Sr3Ca3Sn10 (C2)

Sr3Ca3Sn10 was derived from Sr3Sn5 (Cmcm) by replacing 50% of the Sr by Ca in an ordered pattern.

Structure relaxed by r2SCAN in our DFT code. Relaxed separately: the hybrid HSE06 (our DFT code), PBEsol (our DFT code) and the machine-learned potential SevenNet-0.

Computing times, on virtual CPUs of a shared AMD EPYC server
Method | k-points | One run
r2SCAN (our DFT code) | 5×5×3 | 3 min on 2 CPUs
PBEsol (our DFT code) | 5×5×3 | 2.2 min on 1 CPU
LAK (VASP) | 5×5×3 | not given
SCAN+rVV10 (VASP) | 5×5×3 | not given
HSE06 (our DFT code) | 5×5×3 | 4.5 min on 12 CPUs
HISS (our DFT code) | 5×5×3 | 3.7 min on 12 CPUs
SevenNet-0 | n/a | under 1 s on 1 CPU
One run is the wall time to compute the 16-atom cell from scratch, at fixed geometry with those k-points, plus any analysis of its bands, orbitals and charges, which differs between methods.

HSE06 tends to make a metal's bands too wide and its moments too large, so a GGA is often nearer to measurement. The density of states is a broadened average over interpolated bands, and can be 20% or more from the value at the Fermi level itself.

data_Sr3Ca3Sn10
_symmetry_space_group_name_H-M 'C2'
_symmetry_Int_Tables_number 5
_cell_length_a 8.493
_cell_length_b 10.547
_cell_length_c 10.787
_cell_angle_alpha 90
_cell_angle_beta 90.34
_cell_angle_gamma 90
loop_
_atom_site_label
_atom_site_fract_x
_atom_site_fract_y
_atom_site_fract_z
Sr1 0.1446 0.9997 0.2513
Ca1 0 0.7029 0
Ca2 0 0.2972 0
Ca3 0 0.3 0.5
Sr2 0 0.7029 0.5
Sn1 0.0418 0.4998 0.2454
Sn2 0.3095 0.4986 0.4447
Sn3 0.3082 0.5007 0.0491
Sn4 0.2898 0.2974 0.2439
Sn5 0.2043 0.2024 0.7518

At 0 K, PBEsol finds no imaginary vibration at the zone centre. Its r2SCAN energy of mixing from Sr3Sn5 and Ca3Sn5 in the Cmcm structure is +16 meV/atom.

Property | r2SCAN | HSE06 | PBEsol | SevenNet-0
Formation energy (eV/atom) | −0.577 | −0.524 | −0.597 | −0.575
Volume per atom (Å³) | 30.20 | 30.25 | 28.86 | 30.51
Bulk modulus (GPa) | 37 | n/a | 38 | 29
Density of states within 0.4 eV of E_F (states/eV per atom) | 0.37 | 0.34 | 0.40 | n/a
Shear modulus (GPa) | 20 | n/a | 21 | 6
Debye temperature from elasticity (K) | 206 | n/a | 207 | 116

It has no band gap in r2SCAN. It has none in HSE06 or HISS either.